Computed properties of Mg2GeSnN4 (Pc)

This crystal was modelled from Mg2GeSiN4 (Pc; itself made from MgSiN2 by substitution) by replacing Si by Sn.

Method
VASP relaxed the cell in PBE, with PBE PAW potentials (N, Mg, Ge_d, Sn_d), a 520 eV cutoff, Gaussian smearing of 0.02 eV. That geometry also served for the hybrid HSE06@PBE (GPAW). A copy was also relaxed with the machine-learned potential PET-MAD-S 1.6.

Computing times, on virtual CPUs of a shared server
Method | k-points | One run
PBE (VASP) | 7×5×4 | not given
GLLB-SC (GPAW) | 7×5×4 | 2.7 min on 8 CPUs
HSE06@PBE (GPAW) | 4×3×2 | 4.8 min on 8 CPUs
PET-MAD-S 1.6 | n/a | under 1 s on 1 CPU
One run is the wall time to compute the 16-atom cell from scratch, at fixed geometry with those k-points, plus any analysis of its bands, orbitals and charges, which differs between methods.

Structure
The crystal is monoclinic (Pc). Its primitive cell in extended XYZ format, in Å:
16
Lattice="5.3824 0 -0.0055 0 5.7634 0 -5.3892 0 6.7919" pbc="T T T"
N 2.079 0.796 0.855
N -0.615 1.87 5.815
N -0.616 4.968 4.251
N 2.079 3.893 2.419
N 1.875 1.03 4.23
N -3.308 3.914 6.066
N 4.57 4.734 0.834
N -0.614 1.849 2.67
Mg -0.038 0.912 0.848
Mg -2.732 4.852 4.244
Mg -2.729 1.882 5.953
Mg -0.035 3.882 2.557
Sn -0.023 3.868 5.926
Sn 2.671 1.895 2.53
Ge 2.686 4.77 0.847
Ge -0.008 0.993 4.243

Stability
At 0 K, PET-MAD-S 1.6 finds no imaginary vibration in a supercell of 64 atoms.

Properties
Band gap (eV): PBE gives 1.71, HSE06@PBE gives 2.83
Formation energy (eV/atom): PBE gives −0.469, PET-MAD-S 1.6 gives −0.641
Volume per atom (Å³): PBE gives 13.16, PET-MAD-S 1.6 gives 12.85
Bulk modulus (GPa): PET-MAD-S 1.6 gives 138
Harmonic-mean electron mass (m_e): PBE gives 0.196

In PBE the gap is direct; the valence edge is mainly N p. Local-orbital LDA in the program SIESTA disagrees on the formation energy, giving −0.874 eV/atom.